Computed properties of InAlSe3 (C2/m)

This crystal was modelled from InAlO3 (C2/m; itself made from Al2O3 by substitution) by replacing O by Se.

The geometry is from PBEsol (GPAW, 800 eV cutoff) under symmetry constraints. Single-point runs followed with the hybrid HSE06@PBE (GPAW) and mBJ (VASP). Values from the machine-learned potential MACE-MPA-0 follow a separate relaxation.

Computing times, on virtual CPUs of a shared server
Method | k-points | One run
PBEsol (GPAW) | 6×3×6 | 3.9 min on 6 CPUs
mBJ (VASP) | 6×3×6 | not given
HSE06@PBE (GPAW) | 4×2×4 | 8.5 min on 4 CPUs
MACE-MPA-0 | n/a | under 1 s on 1 CPU
One run is the wall time to compute the 10-atom cell from scratch, at fixed geometry with those k-points, plus any analysis of its bands, orbitals and charges, which differs between methods.

The cell's proportions changed by 26% as it relaxed. A machine-learned potential finds that this structure, once disturbed, distorts and gains at least 18 meV per atom.

The crystal is monoclinic, C2/m (No. 12), with a = 16.345 Å, b = 3.930 Å, c = 7.647 Å, β = 102.8°. Its sites are Se 4i (0.1926, 0, 0.125), 4i (0.5119, 0, 0.271), 4i (0.1710, 0, 0.554); Al 4i (0.6701, 0, 0.321); In 4i (0.0876, 0, 0.820). Al has 6 Se at 2.53 to 2.65 Å; In has 4 Se at 2.55 to 2.69 Å.

At 0 K, MACE-MPA-0 finds it unstable, with imaginary vibration at the zone centre (down to 42i cm⁻¹).

Band gap (eV): PBEsol gives 0.07, HSE06@PBE gives 0.86, mBJ gives 0.97
Formation energy (eV/atom): PBEsol gives −0.604, MACE-MPA-0 gives −0.611
Volume per atom (Å³): PBEsol gives 23.95, MACE-MPA-0 gives 25.24
Bulk modulus (GPa): MACE-MPA-0 gives 46

The PBEsol gap is so narrow that the bands may be crossed or inverted.